Relaxed structures: Ga2InN3

In Ga2InN3, one In atom in 4 was replaced by Cd, Sn or Pb. All runs used one cell of 24 atoms, in which the atoms and the lattice relaxed.

Cd substituting for In in Ga2InN3 (P-3m1), 1 in 4, spin-polarized, relaxed in PBE (VASP):
{"group": "P-3m1", "cell": {"a": 6.243, "c": 7.742}, "sites": [["Cd", "1a", 0, 0, 0], ["Ga", "2d", "1/3", "2/3", 0.3421], ["Ga", "6i", 0.1655, 0.3311, 0.6602], ["In", "3e", 0, 0.5, 0], ["N", "1b", 0, 0, 0.5], ["N", "2d", "1/3", "2/3", 0.8146], ["N", "3f", 0, 0.5, 0.5], ["N", "6i", 0.1699, 0.3399, 0.1933]]}

Sn substituting for In in Ga2InN3 (P-3m1), 1 in 4, relaxed in PBE (VASP):
{"group": "P-3m1", "cell": {"a": 6.294, "c": 7.703}, "sites": [["Ga", "2d", "1/3", "2/3", 0.3453], ["Ga", "6i", 0.1671, 0.3342, 0.6586], ["In", "3e", 0, 0.5, 0], ["N", "1b", 0, 0, 0.5], ["N", "2d", "1/3", "2/3", 0.8124], ["N", "3f", 0, 0.5, 0.5], ["N", "6i", 0.1634, 0.3267, 0.1818], ["Sn", "1a", 0, 0, 0]]}

Pb substituting for In in Ga2InN3 (P-3m1), 1 in 4, relaxed in PBE (VASP):
{"group": "P-3m1", "cell": {"a": 6.307, "c": 7.769}, "sites": [["Ga", "2d", "1/3", "2/3", 0.3432], ["Ga", "6i", 0.1676, 0.3352, 0.6569], ["In", "3e", 0, 0.5, 0], ["N", "1b", 0, 0, 0.5], ["N", "2d", "1/3", "2/3", 0.8133], ["N", "3f", 0, 0.5, 0.5], ["N", "6i", 0.1711, 0.3422, 0.1917], ["Pb", "1a", 0, 0, 0]]}
